Relaxed structures from a DFT study of Ge on Sb's site in InSb (F-43m)

They can include metastable forms and reference structures, such as a clean host or a free molecule. Learned potentials proposed many of the starting structures, and made any amorphous part.

A periodic cell (GeIn27Sb26, charge -1), relaxed in r2SCAN+rVV10:
54
Lattice="9.7811 0 -9.7811 0 9.7811 -9.7811 9.7811 9.7811 0" pbc="T T T"
In 12.938 12.931 -19.458
In 16.309 16.309 -19.547
In 9.904 9.895 -19.439
Sb 14.651 14.652 -17.966
Sb 17.956 17.962 -17.95
Ge 11.414 11.435 -17.927
In 12.926 9.89 -16.418
In 9.879 12.93 -16.407
In 9.774 6.54 -16.291
In 6.536 9.776 -16.293
In 16.28 13.044 -16.299
In 13.047 16.279 -16.303
Sb 11.431 8.179 -14.693
Sb 8.167 11.435 -14.689
Sb 14.646 11.38 -14.701
Sb 11.381 14.651 -14.702
Sb 17.933 14.662 -14.674
Sb 14.667 17.928 -14.676
In 9.776 9.777 -13.056
In 13.049 13.048 -13.071
In 9.78 3.267 -13.016
In 13.032 6.529 -13.042
In 3.269 9.775 -13.023
In 16.307 9.803 -13.041
In 6.521 13.039 -13.04
In 9.802 16.306 -13.043
In 16.303 16.297 -13.042
Sb 11.444 4.874 -11.389
Sb 8.153 8.149 -11.41
Sb 14.678 8.155 -11.415
Sb 4.871 11.437 -11.393
Sb 11.413 11.417 -11.424
Sb 17.964 11.383 -11.383
Sb 8.154 14.681 -11.414
Sb 14.67 14.664 -11.412
Sb 11.391 17.96 -11.388
In 6.547 3.266 -9.787
In 3.271 6.54 -9.79
In 9.783 6.503 -9.785
In 6.505 9.778 -9.789
In 13.044 9.786 -9.782
In 9.786 13.045 -9.78
Sb 11.413 8.147 -8.152
Sb 8.143 11.414 -8.153
Sb 14.682 11.417 -8.151
Sb 11.412 14.689 -8.152
Sb 8.176 4.875 -8.126
Sb 4.869 8.18 -8.133
In 3.258 3.263 -6.521
In 6.521 6.526 -6.537
In 9.783 9.784 -6.52
Sb 4.891 4.899 -4.892
Sb 8.149 8.152 -4.888
Sb 11.412 11.414 -4.88

A periodic cell (GeIn64Sb63, charge -1), relaxed in r2SCAN+rVV10:
128
Lattice="-13.0415 0 13.0415 0 13.0415 13.0415 -13.0415 13.0415 0" pbc="T T T"
In -6.511 3.256 3.256
In -9.788 6.532 3.255
In -13.05 9.805 3.269
In -16.28 13.035 3.269
Sb -4.887 4.894 4.891
Sb -8.153 8.161 4.888
Sb -11.395 11.444 4.86
Sb -14.648 14.693 4.865
In -9.786 3.255 6.532
In -13.043 6.519 6.528
In -6.524 6.524 6.516
In -9.796 9.801 6.503
In -19.561 13.037 6.526
In -13.048 13.037 6.496
In -16.29 16.293 6.508
Sb -11.401 8.152 8.15
Sb -14.668 11.413 8.149
Sb -8.151 11.412 8.144
Sb -11.413 14.673 8.131
Sb -14.672 17.935 8.147
Sb -8.149 4.894 8.154
Sb -4.89 8.154 8.151
Sb -17.935 14.681 8.153
In -13.042 3.261 9.816
In -16.299 6.514 9.784
In -9.791 6.507 9.796
In -13.043 9.775 9.78
In -6.521 9.788 9.783
In -22.819 13.034 9.808
In -16.306 13.038 9.779
In -9.785 13.048 9.769
In -19.579 16.293 9.797
In -13.036 16.298 9.77
In -16.297 19.565 9.784
Sb -11.381 4.861 11.444
Sb -14.664 8.141 11.419
Sb -8.148 8.149 11.409
Sb -17.936 11.412 11.416
Sb -11.407 11.41 11.407
Sb -4.882 11.414 11.413
Sb -21.221 14.692 11.439
Sb -14.673 14.675 11.408
Sb -8.147 14.669 11.409
Sb -17.934 17.935 11.41
Sb -11.413 17.935 11.41
Sb -14.669 21.201 11.414
In -16.268 3.261 13.04
In -19.556 6.52 13.039
In -13.04 6.489 13.041
In -22.816 9.805 13.034
In -16.303 9.774 13.039
In -9.785 9.772 13.045
In -19.588 13.037 13.036
In -13.043 13.038 13.038
In -6.509 13.047 13.047
In -16.311 16.298 13.046
In -9.777 16.304 13.039
In -13.035 19.573 13.048
In -19.575 19.549 13.051
In -16.282 22.843 13.056
In -25.961 13.155 13.167
In -22.935 16.181 13.156
Sb -21.221 17.902 14.643
Sb -14.641 4.861 14.7
Sb -11.41 8.135 14.671
Sb -17.934 8.153 14.681
Sb -21.226 11.445 14.69
Sb -14.674 11.409 14.673
Sb -8.148 11.41 14.67
Ge -24.455 14.683 14.674
Sb -17.949 14.672 14.67
Sb -11.411 14.672 14.672
Sb -4.87 14.673 14.674
Sb -14.673 17.935 14.671
Sb -8.149 17.935 14.676
Sb -17.929 21.194 14.662
Sb -11.412 21.215 14.672
Sb -14.641 24.486 14.657
In -22.946 13.156 16.181
In -25.975 16.18 16.19
In -16.287 6.507 16.29
In -19.582 9.801 16.287
In -13.036 9.771 16.297
In -16.311 13.047 16.297
In -9.779 13.039 16.305
In -19.595 16.301 16.302
In -13.044 16.304 16.306
In -22.823 19.528 16.3
In -16.309 19.561 16.305
In -19.562 22.814 16.303
Sb -14.672 8.148 17.933
Sb -17.938 11.412 17.93
Sb -11.413 11.409 17.935
Sb -21.226 14.644 17.897
Sb -14.672 14.667 17.937
Sb -8.148 14.674 17.935
Sb -24.481 17.9 17.899
Sb -17.939 17.92 17.926
Sb -11.407 17.934 17.936
Sb -21.2 21.18 17.925
Sb -14.669 21.19 17.931
Sb -17.931 24.451 17.93
In -19.579 13.055 19.545
In -22.822 16.302 19.527
In -26.072 19.546 19.545
In -16.299 9.787 19.56
In -13.035 13.046 19.575
In -16.305 16.301 19.567
In -19.565 19.555 19.559
In -22.821 22.814 19.563
In -16.302 22.818 19.564
Sb -14.67 11.412 21.2
Sb -17.931 14.66 21.193
Sb -11.41 14.672 21.213
Sb -21.199 17.921 21.184
Sb -14.664 17.921 21.201
Sb -24.463 21.192 21.192
Sb -17.932 21.184 21.193
Sb -21.198 24.451 21.197
In -16.282 13.056 22.841
In -19.558 16.302 22.817
In -22.82 19.561 22.815
In -26.068 22.84 22.841
In -19.562 22.817 22.823
Sb -14.635 14.644 24.49
Sb -17.925 17.921 24.46
Sb -21.196 21.19 24.456
Sb -24.473 24.484 24.486

A periodic cell (GeIn27Sb26, charge -1), relaxed in HSE06:
54
Lattice="9.7811 0 -9.7811 0 9.7811 -9.7811 9.7811 9.7811 0" pbc="T T T"
In 12.938 12.931 -19.458
In 16.309 16.309 -19.547
In 9.904 9.895 -19.439
Sb 14.651 14.652 -17.966
Sb 17.956 17.962 -17.95
Ge 11.414 11.435 -17.927
In 12.926 9.89 -16.418
In 9.879 12.93 -16.407
In 9.774 6.54 -16.291
In 6.536 9.776 -16.293
In 16.28 13.044 -16.299
In 13.047 16.279 -16.303
Sb 11.431 8.179 -14.693
Sb 8.167 11.435 -14.689
Sb 14.646 11.38 -14.701
Sb 11.381 14.651 -14.702
Sb 17.933 14.662 -14.674
Sb 14.667 17.928 -14.676
In 9.776 9.777 -13.056
In 13.049 13.048 -13.071
In 9.78 3.267 -13.016
In 13.032 6.529 -13.042
In 3.269 9.775 -13.023
In 16.307 9.803 -13.041
In 6.521 13.039 -13.04
In 9.802 16.306 -13.043
In 16.303 16.297 -13.042
Sb 11.444 4.874 -11.389
Sb 8.153 8.149 -11.41
Sb 14.678 8.155 -11.415
Sb 4.871 11.437 -11.393
Sb 11.413 11.417 -11.424
Sb 17.964 11.383 -11.383
Sb 8.154 14.681 -11.414
Sb 14.67 14.664 -11.412
Sb 11.391 17.96 -11.388
In 6.547 3.266 -9.787
In 3.271 6.54 -9.79
In 9.783 6.503 -9.785
In 6.505 9.778 -9.789
In 13.044 9.786 -9.782
In 9.786 13.045 -9.78
Sb 11.413 8.147 -8.152
Sb 8.143 11.414 -8.153
Sb 14.682 11.417 -8.151
Sb 11.412 14.689 -8.152
Sb 8.176 4.875 -8.126
Sb 4.869 8.18 -8.133
In 3.258 3.263 -6.521
In 6.521 6.526 -6.537
In 9.783 9.784 -6.52
Sb 4.891 4.899 -4.892
Sb 8.149 8.152 -4.888
Sb 11.412 11.414 -4.88

A periodic cell (GeIn27Sb26, net moment 1 μB), relaxed in HSE06:
54
Lattice="9.7811 0 -9.7811 0 9.7811 -9.7811 9.7811 9.7811 0" pbc="T T T"
In 12.942 12.945 -19.461
In 16.308 16.316 -19.548
In 9.905 9.901 -19.44
Sb 14.65 14.647 -17.965
Sb 17.956 17.958 -17.951
Ge 11.416 11.429 -17.928
In 12.926 9.894 -16.419
In 9.88 12.945 -16.403
In 9.771 6.545 -16.292
In 6.533 9.782 -16.296
In 16.278 13.049 -16.299
In 13.044 16.285 -16.303
Sb 11.432 8.171 -14.694
Sb 8.168 11.425 -14.69
Sb 14.645 11.373 -14.703
Sb 11.38 14.647 -14.697
Sb 17.933 14.655 -14.674
Sb 14.667 17.922 -14.676
In 9.778 9.781 -13.056
In 13.049 13.051 -13.072
In 9.78 3.272 -13.014
In 13.034 6.535 -13.041
In 3.267 9.781 -13.027
In 16.308 9.812 -13.04
In 9.797 16.315 -13.039
In 16.303 16.299 -13.044
Sb 11.443 4.869 -11.388
Sb 8.153 8.142 -11.411
Sb 14.679 8.152 -11.414
Sb 4.873 11.426 -11.393
Sb 11.414 11.411 -11.426
Sb 17.964 11.377 -11.382
Sb 8.153 14.674 -11.411
Sb 14.67 14.657 -11.414
Sb 11.392 17.955 -11.388
In 6.548 3.27 -9.788
In 3.271 6.545 -9.791
In 9.78 6.506 -9.782
In 6.51 9.782 -9.787
In 13.042 9.792 -9.782
In 9.788 13.047 -9.78
Sb 11.413 8.141 -8.153
Sb 8.144 11.41 -8.153
Sb 14.682 11.412 -8.153
Sb 11.411 14.684 -8.151
Sb 8.173 4.867 -8.123
Sb 4.871 8.172 -8.133
In 3.258 3.267 -6.523
In 6.522 6.534 -6.53
In 9.785 9.79 -6.521
Sb 4.891 4.892 -4.892
Sb 8.15 8.15 -4.887
Sb 11.411 11.411 -4.88
In 6.522 3.267 -3.259

A periodic cell (GeIn27Sb26, charge -1), relaxed in DD-RSH-CAM:
54
Lattice="9.7811 0 -9.7811 0 9.7811 -9.7811 9.7811 9.7811 0" pbc="T T T"
In 12.938 12.931 -19.458
In 16.309 16.309 -19.547
In 9.904 9.895 -19.439
Sb 14.651 14.652 -17.966
Sb 17.956 17.962 -17.95
Ge 11.414 11.435 -17.927
In 12.926 9.89 -16.418
In 9.879 12.93 -16.407
In 9.774 6.54 -16.291
In 6.536 9.776 -16.293
In 16.28 13.044 -16.299
In 13.047 16.279 -16.303
Sb 11.431 8.179 -14.693
Sb 8.167 11.435 -14.689
Sb 14.646 11.38 -14.701
Sb 11.381 14.651 -14.702
Sb 17.933 14.662 -14.674
Sb 14.667 17.928 -14.676
In 9.776 9.777 -13.056
In 13.049 13.048 -13.071
In 9.78 3.267 -13.016
In 13.032 6.529 -13.042
In 3.269 9.775 -13.023
In 16.307 9.803 -13.041
In 6.521 13.039 -13.04
In 9.802 16.306 -13.043
In 16.303 16.297 -13.042
Sb 11.444 4.874 -11.389
Sb 8.153 8.149 -11.41
Sb 14.678 8.155 -11.415
Sb 4.871 11.437 -11.393
Sb 11.413 11.417 -11.424
Sb 17.964 11.383 -11.383
Sb 8.154 14.681 -11.414
Sb 14.67 14.664 -11.412
Sb 11.391 17.96 -11.388
In 6.547 3.266 -9.787
In 3.271 6.54 -9.79
In 9.783 6.503 -9.785
In 6.505 9.778 -9.789
In 13.044 9.786 -9.782
In 9.786 13.045 -9.78
Sb 11.413 8.147 -8.152
Sb 8.143 11.414 -8.153
Sb 14.682 11.417 -8.151
Sb 11.412 14.689 -8.152
Sb 8.176 4.875 -8.126
Sb 4.869 8.18 -8.133
In 3.258 3.263 -6.521
In 6.521 6.526 -6.537
In 9.783 9.784 -6.52
Sb 4.891 4.899 -4.892
Sb 8.149 8.152 -4.888
Sb 11.412 11.414 -4.88

A periodic cell (GeIn27Sb26, net moment 1 μB), relaxed in DD-RSH-CAM:
54
Lattice="9.7811 0 -9.7811 0 9.7811 -9.7811 9.7811 9.7811 0" pbc="T T T"
In 12.942 12.945 -19.461
In 16.308 16.316 -19.548
In 9.905 9.901 -19.44
Sb 14.65 14.647 -17.965
Sb 17.956 17.958 -17.951
Ge 11.416 11.429 -17.928
In 12.926 9.894 -16.419
In 9.88 12.945 -16.403
In 9.771 6.545 -16.292
In 6.533 9.782 -16.296
In 16.278 13.049 -16.299
In 13.044 16.285 -16.303
Sb 11.432 8.171 -14.694
Sb 8.168 11.425 -14.69
Sb 14.645 11.373 -14.703
Sb 11.38 14.647 -14.697
Sb 17.933 14.655 -14.674
Sb 14.667 17.922 -14.676
In 9.778 9.781 -13.056
In 13.049 13.051 -13.072
In 9.78 3.272 -13.014
In 13.034 6.535 -13.041
In 3.267 9.781 -13.027
In 16.308 9.812 -13.04
In 9.797 16.315 -13.039
In 16.303 16.299 -13.044
Sb 11.443 4.869 -11.388
Sb 8.153 8.142 -11.411
Sb 14.679 8.152 -11.414
Sb 4.873 11.426 -11.393
Sb 11.414 11.411 -11.426
Sb 17.964 11.377 -11.382
Sb 8.153 14.674 -11.411
Sb 14.67 14.657 -11.414
Sb 11.392 17.955 -11.388
In 6.548 3.27 -9.788
In 3.271 6.545 -9.791
In 9.78 6.506 -9.782
In 6.51 9.782 -9.787
In 13.042 9.792 -9.782
In 9.788 13.047 -9.78
Sb 11.413 8.141 -8.153
Sb 8.144 11.41 -8.153
Sb 14.682 11.412 -8.153
Sb 11.411 14.684 -8.151
Sb 8.173 4.867 -8.123
Sb 4.871 8.172 -8.133
In 3.258 3.267 -6.523
In 6.522 6.534 -6.53
In 9.785 9.79 -6.521
Sb 4.891 4.892 -4.892
Sb 8.15 8.15 -4.887
Sb 11.411 11.411 -4.88
In 6.522 3.267 -3.259
